Orthorhombic AsSbO4 from first principles

AsSbO4 was built from BiNbO4 (Pnna) by replacing Bi by As, then replacing Nb by Sb.

How was it computed?
Our DFT code relaxed the cell in PBE, with our DFT code's soft PAW datasets, plane waves to 420 eV, Gaussian smearing of 0.02 eV. That geometry also served for the hybrid PBE0 (VASP). A copy was also relaxed with the machine-learned potential SevenNet-0 and r2SCAN (our DFT code).

Computing times, on virtual CPUs of a shared Intel Xeon (Granite Rapids) server
Method | k-points | One run
PBE (our DFT code) | 4×2×4 | 2.2 min on 1 CPU
r2SCAN (our DFT code) | 4×2×4 | 1.7 min on 1 CPU
PBE0 (VASP) | 2×1×2 | not given
SevenNet-0 | n/a | under 1 s on 1 CPU
One run is the wall time to compute the 24-atom cell from scratch, at fixed geometry with those k-points, plus any analysis of its bands, orbitals and charges, which differs between methods.

A machine-learned potential finds that this structure, once disturbed, distorts and gains at least 13 meV per atom.

What does the calculation predict?
Property | PBE | PBE0 | SevenNet-0 | r2SCAN
Band gap (eV) | 1.92 | 4.19 | n/a | 2.85
Formation energy (eV/atom) | −1.188 | n/a | −1.277 | −1.346
Volume per atom (Å³) | 13.18 | n/a | 13.15 | 12.66
Harmonic-mean hole mass (m_e) | 1.66 | n/a | n/a | 1.76
Highest TO phonon at Γ (cm⁻¹) | 780 | n/a | 790 | n/a

In PBE the gap is direct; the valence edge is mainly O p.

What is known of its stability?
At 0 K, PBE finds it unstable, with imaginary vibration at the zone centre (down to 79i cm⁻¹).

Where are the atoms?
data_AsSbO4
_symmetry_space_group_name_H-M 'Pnna'
_symmetry_Int_Tables_number 52
_cell_length_a 5.468
_cell_length_b 11.83
_cell_length_c 4.889
_cell_angle_alpha 90
_cell_angle_beta 90
_cell_angle_gamma 90
loop_
_atom_site_label
_atom_site_fract_x
_atom_site_fract_y
_atom_site_fract_z
O1 0.0801 0.5906 0.0793
O2 0.6394 0.1875 0.0044
Sb1 0.3831 0.25 0.25
As1 0.25 0 0.6677

Sb has 6 O at 1.97 to 2.07 Å; As has 4 O at 1.86 to 2.14 Å.